Fe2Ir3Zn (P4/mmm)

The starting structure is a calculated one from the Alexandria database (agm005783078).

How was it computed?
PBEsol: plane-wave DFT (our DFT code), gave the structure
HSE06: hybrid DFT (our DFT code), at the PBEsol geometry
PET-OMat-S: machine-learned potential, relaxed for itself
r2SCAN: meta-GGA DFT (VASP), at the PBEsol geometry

Computing times, on virtual CPUs of a shared AMD EPYC server
Method | k-points | One run
PBEsol (our DFT code) | 14×14×4 | 61 s on 1 CPU
r2SCAN (VASP) | 14×14×4 | not given
OFR2 (VASP) | 14×14×4 | not given
MVS (VASP) | 14×14×4 | not given
HSE06 (our DFT code) | 13×13×4 | 87 s on 12 CPUs
PET-OMat-S | n/a | under 1 s on 1 CPU
PBEsol+DMFT (w2dynamics) | 14×14×4 | not given
One run is the wall time to compute the 6-atom cell from scratch, at fixed geometry with those k-points, plus any analysis of its bands, orbitals and charges, which differs between methods. DMFT's k-points and times are for primitive cells, which can have fewer atoms, and one run covers its bands and all the iterations of its loop.

HSE06 tends to make a metal's bands too wide and its moments too large, so a GGA is often nearer to measurement. The density of states is a broadened average over interpolated bands, and can be 20% or more from the value at the Fermi level itself. Bulk Fe2Ir3Zn was computed with parallel spins. At its relaxed geometry under PBEsol, the lower of two antiparallel starts ends within 15 meV per magnetic atom, so the true order is left open.

Where are the atoms?
The crystal is tetragonal (P4/mmm). Its primitive cell in POSCAR format:
Fe2Ir3Zn
1.0
2.6783 0 0
0 2.6783 0
0 0 10.7149
Fe Zn Ir
2 1 3
Direct
0 0 0.1655
0 0 0.8345
0 0 0.5
0.5 0.5 0
0.5 0.5 0.321
0.5 0.5 0.679

What is known of its stability?
At 0 K, PBEsol finds no imaginary vibration at the zone centre.

What does the calculation predict?
Property | PBEsol | HSE06 | PET-OMat-S | r2SCAN
Formation energy (eV/atom) | −0.069 | n/a | −0.083 | n/a
Spin moment per atom (μB) | 0.60 | 1.44 | n/a | 1.03
Volume per atom (Å³) | 12.81 | n/a | 13.10 | n/a
Bulk modulus (GPa) | 261 | n/a | 177 | n/a
Density of states at E_F (states/eV per atom) | 0.91 | 0.44 | n/a | 1.13
Shear modulus (GPa) | 132 | n/a | 131 | n/a

It has no band gap in PBEsol, and the states at the Fermi level are mainly Fe d and Ir d. It has none in HSE06 either. Dynamical mean-field theory (PBEsol+DMFT in w2dynamics; U = 6.6 eV and J = 0.82 eV on Fe d) describes the paramagnet at 600 K. Such results depend on U and J. The paramagnet is a metal whose quasiparticles are damped, so its mass enhancement is rough. It has a mass enhancement of 2.1 and unscreened d moments of up to 1.2 μB.